Relaxed structures: BaNpP2O8

One point defect at a time was put into BaNpP2O8: O vacancy (site 3 of 4); Np vacancy. The perfect cell has 48 atoms. In each cell the atoms and the lattice relaxed.

A neutral O vacancy (site 3 of 4) in BaNpP2O8 (C2/c), 48-atom cell, spin-polarized, relaxed in PBEsol:
47
Lattice="6.2837 2.7131 0.0385 -6.2537 8.0678 -0.0239 4.2605 -2.6701 9.1423" pbc="T T T"
Ba -3.111 6.656 0.032
Ba 3.155 4.172 0.081
O -1.63 3.91 0.348
O -1.664 9.258 0.35
P 0.852 1.393 0.775
O -0.553 6.386 0.83
O 5.609 3.698 0.87
P 0.914 6.796 1.032
O 0.988 2.788 1.534
O 1.47 0.273 1.736
O 1.053 8.173 1.715
O 1.535 5.655 1.889
Np 5.808 1.75 2.284
Np -0.445 4.366 2.282
O -2.453 5.656 2.706
O 3.779 2.986 2.75
O 4.296 5.502 2.895
O -1.957 8.18 2.878
P 4.42 4.125 3.586
P -1.824 6.798 3.552
O 5.891 3.706 3.781
O -0.36 6.377 3.755
O 0.651 3.874 4.246
O 6.88 1.145 4.277
Ba 2.155 1.367 4.526
Ba 2.166 6.751 4.58
O 3.683 4.256 4.947
O -2.572 6.908 4.918
O 4.677 1.723 5.427
O -1.576 4.404 5.392
P 6.142 1.292 5.634
P -0.106 3.994 5.601
O 0.014 2.613 6.282
O 6.234 -0.071 6.379
O 6.777 2.439 6.469
O 0.491 5.137 6.472
Np 4.789 3.714 6.874
Np -1.54 6.383 6.859
O 2.773 2.461 7.269
O 2.779 7.83 7.274
O 3.254 -0.061 7.475
O 3.288 5.318 7.469
P 3.386 1.332 8.137
P 3.378 6.696 8.158
O 4.859 1.733 8.332
O 4.845 7.125 8.391
O 5.93 4.22 8.82

A neutral Np vacancy in BaNpP2O8 (C2/c), 48-atom cell, spin-polarized, relaxed in PBEsol:
47
Lattice="6.3401 2.6408 -0.0785 -6.4084 8.0827 0.1002 4.1644 -2.6895 9.168" pbc="T T T"
O 1.968 1.522 0.037
O -1.492 3.909 0.422
O -1.408 9.17 0.419
O -0.51 0.895 0.824
O -0.664 6.33 0.844
P 0.932 1.394 1.115
P 0.792 6.759 1.067
O 0.75 2.801 1.805
O 0.869 8.129 1.793
O 1.344 5.605 1.959
O 1.39 0.269 2.129
Np 5.809 1.673 2.221
Np -0.601 4.389 2.351
O -2.524 5.591 2.535
O 3.819 2.881 2.614
O 4.32 5.403 2.799
O -1.963 8.129 2.784
P 4.386 4.026 3.509
P -2.085 6.735 3.528
O 5.844 3.589 3.709
O -0.628 6.279 3.808
O 6.646 1.171 4.172
O 0.29 3.796 4.196
O -3.102 6.881 4.624
Ba 2.036 1.131 4.787
O 3.636 4.129 4.865
Ba 1.933 6.892 4.924
O -1.816 4.374 5.437
O 4.5 1.618 5.451
P 5.977 1.244 5.61
P -0.377 4.024 5.643
O 6.418 0.024 6.35
O -0.322 2.538 6.281
O 6.512 2.552 6.339
O 0.591 4.889 6.41
Np 4.664 3.702 6.879
O 2.791 0.105 7.378
O 2.742 2.634 7.406
O 2.569 7.624 7.394
O 3.386 5.254 7.523
P 3.262 1.314 8.127
O 4.764 1.654 8.232
P 3.484 6.721 8.173
O -1.425 4.406 8.501
Ba 7.433 1.124 8.759
O 5.712 4.166 8.876
Ba 1.013 4.353 9.071
